Relaxed structures: CoRh2Se4

Shear strain was applied to CoRh2Se4 between [001] and [010]. The strain is the decrease of the right angle between them, in hundredths of a radian. Only the atoms relaxed in the strained cells.

CoRh2Se4 (C2/m), spin-polarized, relaxed in PBEsol (VASP):
{"group": "C2/m", "cell": {"a": 11.86, "b": 3.652, "c": 6.305, "beta": 119.84}, "sites": [["Co", "2a", 0, 0, 0], ["Rh", "4i", 0.2347, 0.5, 0.7151], ["Se", "4i", 0.1121, 0, 0.4426], ["Se", "4i", 0.1274, 0.5, 0.973]]}

CoRh2Se4 (C2/m), +1.8% shear strain between [001] and [010], spin-polarized, relaxed in PBEsol (VASP):
{"group": "P-1", "cell": {"a": 3.652, "b": 6.189, "c": 6.305, "alpha": 118.13, "beta": 91.03, "gamma": 106.65}, "sites": [["Co", "1a", 0, 0, 0], ["Rh", "2i", 0.266, 0.5309, 0.2852], ["Se", "2i", 0.1084, 0.224, 0.4423], ["Se", "2i", 0.3743, 0.7451, 0.0269]]}

CoRh2Se4 (C2/m), +3.6% shear strain between [001] and [010], spin-polarized, relaxed in PBEsol (VASP):
{"group": "P-1", "cell": {"a": 3.653, "b": 6.173, "c": 6.306, "alpha": 117.86, "beta": 92.06, "gamma": 106.18}, "sites": [["Co", "1a", 0, 0, 0], ["Rh", "2i", 0.2667, 0.5308, 0.2854], ["Se", "2i", 0.1046, 0.2237, 0.4422], ["Se", "2i", 0.376, 0.745, 0.0269]]}

CoRh2Se4 (C2/m), +5.4% shear strain between [001] and [010], spin-polarized, relaxed in PBEsol (VASP):
{"group": "P-1", "cell": {"a": 3.653, "b": 6.158, "c": 6.307, "alpha": 117.6, "beta": 93.09, "gamma": 105.71}, "sites": [["Co", "1a", 0, 0, 0], ["Rh", "2i", 0.2674, 0.5305, 0.2858], ["Se", "2i", 0.1005, 0.2232, 0.4421], ["Se", "2i", 0.3775, 0.7448, 0.027]]}
